Tetragonal TaTiCo6 from first principles

This crystal was built from TaCo3 (R-3m) by relaxing it anew from a structure of space group I4/mmm, then making a 2 + 2 superlattice of Ta and Ti (001) planes.

How was it computed?
PBEsol: plane-wave DFT (GPAW), gave the structure
MACE-MPA-0: machine-learned potential, relaxed for itself

Computing times, on virtual CPUs of a shared Intel Xeon server
Method | k-points | One run
PBEsol (GPAW) | 9×9×2 | 15 min on 8 CPUs
r2SCAN (VASP) | 9×9×2 | not given
MACE-MPA-0 | n/a | under 1 s on 1 CPU
PBEsol+DMFT (w2dynamics) | 10×10×2 | not given
One run is the wall time to compute the 16-atom cell from scratch, at fixed geometry with those k-points, plus any analysis of its bands, orbitals and charges, which differs between methods. DMFT's k-points and times are for primitive cells, which can have fewer atoms, and one run covers its bands and all the iterations of its loop.

The density of states is a broadened average over interpolated bands, and can be 20% or more from the value at the Fermi level itself. The spins were started parallel, and another order may lie lower.

What does the calculation predict?
Formation energy (eV/atom): PBEsol gives −0.234, MACE-MPA-0 gives −0.204
Spin moment per atom (μB): PBEsol gives 0.48
Volume per atom (Å³): PBEsol gives 11.51, MACE-MPA-0 gives 12.06
Bulk modulus (GPa): MACE-MPA-0 gives 194
Density of states within 0.4 eV of E_F (states/eV per atom): PBEsol gives 1.25

It has no band gap in PBEsol, and the states at the Fermi level are mainly Co d. In VASP, PBEsol converged to another spin state. Dynamical mean-field theory (PBEsol+DMFT in w2dynamics; U = 7.3 eV and J = 0.88 eV on Co d; U = 3.7 eV and J = 0.57 eV on Ti d) describes the paramagnet at 600 K. Such results depend on U and J. The paramagnet is a Fermi liquid. It has a mass enhancement of 1.6 and no large unscreened d moment.

What is known of its stability?
At 0 K, MACE-MPA-0 finds no imaginary vibration in a supercell of 64 atoms.

Where are the atoms?
The crystal is tetragonal (P4/nmm). Its primitive cell in POSCAR format:
TaTiCo6
1.0
0 -3.5835 0
-3.5835 0 0
0 0 -14.3365
Co Ti Ta
12 2 2
Direct
0.5 0 0.9962
0 0.5 0.5038
0 0.5 0.9962
0.5 0 0.5038
0.5 0 0.75
0 0.5 0.25
0 0.5 0.75
0.5 0 0.25
0 0 0.6279
0.5 0.5 0.123
0.5 0.5 0.8721
0 0 0.377
0 0 0.8761
0.5 0.5 0.6239
0.5 0.5 0.3777
0 0 0.1223